Relaxed structures: CuCo5

Biaxial strain was applied to CuCo5 in the (100) plane. Positive strain is tensile. The atoms and the rest of the lattice relaxed, so that the only stress is the imposed one.

CuCo5 (Cmmm), +0.75% biaxial strain in the (100) plane, spin-polarized, relaxed in r2SCAN:
{"group": "Cmmm", "cell": {"a": 3.578, "b": 10.133, "c": 3.643}, "sites": [["Co", "2c", 0, 0.5, 0.5], ["Co", "4i", 0, 0.3298, 0], ["Co", "4j", 0, 0.1679, 0.5], ["Cu", "2a", 0, 0, 0]]}

CuCo5 (Cmmm), +0.75% biaxial strain in the (100) plane, spin-polarized, relaxed in PBEsol:
{"group": "Cmmm", "cell": {"a": 3.473, "b": 10.377, "c": 3.534}, "sites": [["Co", "2c", 0, 0.5, 0.5], ["Co", "4i", 0, 0.3296, 0], ["Co", "4j", 0, 0.1679, 0.5], ["Cu", "2a", 0, 0, 0]]}

CuCo5 (Cmmm), +1.5% biaxial strain in the (100) plane, spin-polarized, relaxed in r2SCAN:
{"group": "Cmmm", "cell": {"a": 3.546, "b": 10.208, "c": 3.67}, "sites": [["Co", "2c", 0, 0.5, 0.5], ["Co", "4i", 0, 0.3296, 0], ["Co", "4j", 0, 0.1677, 0.5], ["Cu", "2a", 0, 0, 0]]}

CuCo5 (Cmmm), +1.5% biaxial strain in the (100) plane, spin-polarized, relaxed in PBEsol:
{"group": "Cmmm", "cell": {"a": 3.44, "b": 10.455, "c": 3.56}, "sites": [["Co", "2c", 0, 0.5, 0.5], ["Co", "4i", 0, 0.3294, 0], ["Co", "4j", 0, 0.1678, 0.5], ["Cu", "2a", 0, 0, 0]]}

CuCo5 (Cmmm), +2.25% biaxial strain in the (100) plane, spin-polarized, relaxed in r2SCAN:
{"group": "Cmmm", "cell": {"a": 3.512, "b": 10.283, "c": 3.698}, "sites": [["Co", "2c", 0, 0.5, 0.5], ["Co", "4i", 0, 0.3296, 0], ["Co", "4j", 0, 0.1674, 0.5], ["Cu", "2a", 0, 0, 0]]}

CuCo5 (Cmmm), +2.25% biaxial strain in the (100) plane, spin-polarized, relaxed in PBEsol:
{"group": "Cmmm", "cell": {"a": 3.406, "b": 10.532, "c": 3.586}, "sites": [["Co", "2c", 0, 0.5, 0.5], ["Co", "4i", 0, 0.3293, 0], ["Co", "4j", 0, 0.1677, 0.5], ["Cu", "2a", 0, 0, 0]]}

CuCo5 (Cmmm), +2.25% biaxial strain in the (100) plane, other dimensions held, spin-polarized, relaxed in r2SCAN:
{"group": "Cmmm", "cell": {"a": 3.61, "b": 10.283, "c": 3.698}, "sites": [["Co", "2c", 0, 0.5, 0.5], ["Co", "4i", 0, 0.3296, 0], ["Co", "4j", 0, 0.1678, 0.5], ["Cu", "2a", 0, 0, 0]]}

CuCo5 (Cmmm), +2.25% biaxial strain in the (100) plane, other dimensions held, spin-polarized, relaxed in PBEsol:
{"group": "Cmmm", "cell": {"a": 3.504, "b": 10.532, "c": 3.586}, "sites": [["Co", "2c", 0, 0.5, 0.5], ["Co", "4i", 0, 0.3291, 0], ["Co", "4j", 0, 0.168, 0.5], ["Cu", "2a", 0, 0, 0]]}
